Relaxed structures: FePTe3

One point defect at a time was put into a sheet of FePTe3: P vacancy; P-on-Te antisite. The perfect cell has 30 atoms. Its lattice was held, and the atoms relaxed.

A sheet of FePTe3, relaxed in PBE:
30
Lattice="0 11.589 0 -10.0364 -5.7945 0 0 0 16.0148" pbc="T T F"
Te -7.971 -2.218 6.503
Te -4.13 0 6.503
Te -7.971 2.218 6.503
Te -1.281 2.218 6.503
Te -4.626 3.577 6.503
Te -7.475 5.795 6.503
Te -0.784 5.795 6.503
Te -4.626 8.012 6.503
Te -1.281 9.371 6.503
P -6.691 0 6.922
P 0 0 6.922
P -3.345 5.795 6.922
Fe -6.691 -3.863 8.007
Fe -3.345 -1.931 8.007
Fe -3.345 1.931 8.007
Fe -6.691 3.863 8.007
Fe 0 3.863 8.007
Fe 0 7.726 8.007
P -6.691 0 9.092
P 0 0 9.092
P -3.345 5.795 9.092
Te -8.756 -3.577 9.512
Te -5.41 -2.218 9.512
Te -9.252 0 9.512
Te -2.561 0 9.512
Te -5.41 2.218 9.512
Te -8.756 3.577 9.512
Te -2.065 3.577 9.512
Te -5.907 5.795 9.512
Te -2.065 8.012 9.512

A neutral P vacancy in a sheet of FePTe3, 30-atom cell, spin-polarized, relaxed in PBE:
29
Lattice="0 11.589 0 -10.0364 -5.7945 0 0 0 16.0148" pbc="T T F"
Te -7.947 -2.177 6.488
Te -4.173 0 6.493
Te -7.947 2.177 6.488
Te -1.28 2.219 6.543
Te -7.48 5.794 6.542
Te -1.28 9.37 6.543
Te -4.524 3.756 6.666
Te -0.989 5.795 6.666
Te -4.524 7.833 6.666
P -0.003 0 6.929
P -6.688 0 6.976
Fe -6.718 -3.849 8.045
Fe -10.009 -1.946 8.045
Fe -3.345 -1.907 8.045
Fe -10.009 1.946 8.045
Fe -3.345 1.907 8.045
Fe -6.718 3.849 8.045
P -3.345 5.795 8.044
P -0.003 0 9.115
P -6.689 0 9.162
Te -2.167 3.756 9.424
Te -5.701 5.795 9.424
Te -2.167 7.833 9.424
Te -5.411 -2.22 9.547
Te -9.248 0 9.547
Te -5.411 2.22 9.547
Te -8.78 -3.618 9.602
Te -2.519 0 9.598
Te -8.78 3.618 9.602

A neutral P-on-Te antisite in a sheet of FePTe3, 30-atom cell, relaxed in PBE:
30
Lattice="0 11.589 0 -10.0364 -5.7945 0 0 0 16.0148" pbc="T T F"
Te -8.017 -2.273 6.48
Te -4.117 0 6.472
Te -1.299 2.193 6.482
Te -8.017 2.273 6.48
Te -4.629 3.578 6.492
Te -0.77 5.795 6.483
Te -4.629 8.01 6.492
Te -1.299 9.396 6.482
P -6.698 0 6.84
P -9.897 5.794 6.814
P -3.341 5.795 6.908
P -7.393 5.795 7.251
Fe -3.366 -1.93 7.996
Fe -3.366 1.93 7.996
Fe -6.722 3.927 7.966
Fe -0.001 3.85 7.991
Fe -6.722 7.662 7.966
Fe -0.001 7.739 7.991
P -6.716 0 9.021
P -0.018 0 8.98
P -3.283 5.794 9.088
Te -8.792 -3.576 9.503
Te -5.428 -2.201 9.499
Te -9.274 0 9.492
Te -2.575 0 9.494
Te -5.428 2.201 9.499
Te -2.054 3.532 9.499
Te -8.792 3.576 9.503
Te -2.054 8.057 9.499
Te -5.811 5.795 9.566
